Relaxed structures: MgCdZn2O4

A uniaxial stress strained MgCdZn2O4 along [010]. Positive strain is tensile. Indices refer to the conventional cell of the ordered crystal (Amm2). The atoms and the rest of the lattice relaxed, so that the only stress is the imposed one.

MgCdZn2O4 (Amm2), relaxed in vdW-DF-cx (SIESTA):
{"group": "Amm2", "cell": {"a": 3.36, "b": 7.874, "c": 8.299}, "sites": [["Cd", "2b", 0.5, 0, 0.1833], ["Mg", "2b", 0.5, 0, 0.8136], ["O", "2a", 0, 0, 0.3408], ["O", "2a", 0, 0, 0.684], ["O", "4e", 0.5, 0.1891, 0.9821], ["Zn", "4d", 0, 0.1806, 0.5071]]}

MgCdZn2O4 (Amm2), -1.6% uniaxial strain along [010], relaxed in PBEsol (VASP):
{"group": "Amm2", "cell": {"a": 3.343, "b": 7.728, "c": 8.282}, "sites": [["Cd", "2b", 0.5, 0, 0.1825], ["Mg", "2b", 0.5, 0, 0.8145], ["O", "2a", 0, 0, 0.3398], ["O", "2a", 0, 0, 0.6861], ["O", "4e", 0.5, 0.19, 0.9809], ["Zn", "4d", 0, 0.1806, 0.5077]]}

MgCdZn2O4 (Amm2), -0.8% uniaxial strain along [010], relaxed in PBEsol (VASP):
{"group": "Amm2", "cell": {"a": 3.331, "b": 7.791, "c": 8.274}, "sites": [["Cd", "2b", 0.5, 0, 0.1819], ["Mg", "2b", 0.5, 0, 0.8149], ["O", "2a", 0, 0, 0.3405], ["O", "2a", 0, 0, 0.6856], ["O", "4e", 0.5, 0.1895, 0.9809], ["Zn", "4d", 0, 0.1801, 0.5076]]}

MgCdZn2O4 (Amm2), +0.8% uniaxial strain along [010], relaxed in PBEsol (VASP):
{"group": "Amm2", "cell": {"a": 3.307, "b": 7.917, "c": 8.254}, "sites": [["Cd", "2b", 0.5, 0, 0.1807], ["Mg", "2b", 0.5, 0, 0.8156], ["O", "2a", 0, 0, 0.342], ["O", "2a", 0, 0, 0.6846], ["O", "4e", 0.5, 0.1886, 0.981], ["Zn", "4d", 0, 0.1792, 0.5075]]}

MgCdZn2O4 (Amm2), +1.6% uniaxial strain along [010], relaxed in PBEsol (VASP):
{"group": "Amm2", "cell": {"a": 3.296, "b": 7.98, "c": 8.243}, "sites": [["Cd", "2b", 0.5, 0, 0.1802], ["Mg", "2b", 0.5, 0, 0.816], ["O", "2a", 0, 0, 0.3427], ["O", "2a", 0, 0, 0.6841], ["O", "4e", 0.5, 0.1882, 0.9811], ["Zn", "4d", 0, 0.1788, 0.5074]]}

MgCdZn2O4 (Amm2), +1.6% uniaxial strain along [010], relaxed in vdW-DF-cx (SIESTA):
{"group": "Amm2", "cell": {"a": 3.33, "b": 8.0, "c": 8.286}, "sites": [["Cd", "2b", 0.5, 0, 0.182], ["Mg", "2b", 0.5, 0, 0.8143], ["O", "2a", 0, 0, 0.3425], ["O", "2a", 0, 0, 0.6828], ["O", "4e", 0.5, 0.188, 0.9821], ["Zn", "4d", 0, 0.1799, 0.5071]]}

MgCdZn2O4 (Amm2), +1.6% uniaxial strain along [010], other dimensions held, relaxed in PBEsol (VASP):
{"group": "Amm2", "cell": {"a": 3.319, "b": 7.98, "c": 8.265}, "sites": [["Cd", "2b", 0.5, 0, 0.1807], ["Mg", "2b", 0.5, 0, 0.8158], ["O", "2a", 0, 0, 0.3421], ["O", "2a", 0, 0, 0.6843], ["O", "4e", 0.5, 0.1886, 0.9814], ["Zn", "4d", 0, 0.1789, 0.5071]]}
